Relaxed structures: KNaNb2S6

In KNaNb2S6, a fraction x of the Nb atoms was replaced by Ta. Every composition used one cell of 10 atoms with 2 of these sites, and the atoms and the lattice relaxed.

KNaNb2S6 (Cm), relaxed in LDA (SIESTA):
{"group": "Cm", "cell": {"a": 8.731, "b": 8.755, "c": 5.527, "beta": 90.01}, "sites": [["K", "2a", 0.0032, 0, 0.9904], ["Na", "2a", 0.0033, 0.5, 0.9738], ["Nb", "4b", 0.2532, 0.25, 0.5752], ["S", "2a", 0.161, 0, 0.4829], ["S", "2a", 0.3454, 0.5, 0.4829], ["S", "4b", 0.0032, 0.3434, 0.4691], ["S", "4b", 0.2532, 0.25, 0.9783]]}

KNaTaNbS6 (P1), relaxed in r2SCAN (GPAW):
10
Lattice="4.4398 -4.4726 0.0109 4.437 4.47 -0.0207 -0.0078 -0.0204 5.8753" pbc="T T T"
K 0.032 0.001 0
Na 4.472 -0.003 0.084
S 4.471 -1.52 2.74
S 4.455 1.528 2.727
S 1.542 -0.002 2.825
S 7.39 -0.013 2.818
Nb 2.248 -2.271 3.404
Ta 2.228 2.209 3.379
S 2.243 -2.258 5.618
S 2.237 2.22 5.601

KNaTaNbS6 (P1), relaxed in LDA (SIESTA):
10
Lattice="4.3784 -4.3884 -0.0066 4.3671 4.3771 -0.0152 -0.0165 -0.0054 5.5117" pbc="T T T"
S 4.406 -1.404 2.57
S 7.37 -0.016 2.636
S 4.379 1.397 2.573
S 1.442 0 2.665
Ta 2.183 2.19 3.158
Nb 6.56 2.162 3.157
S 2.202 -2.207 5.398
Na 4.386 -0.013 5.358
S 2.195 2.193 5.376
K 0.021 -0.005 5.463
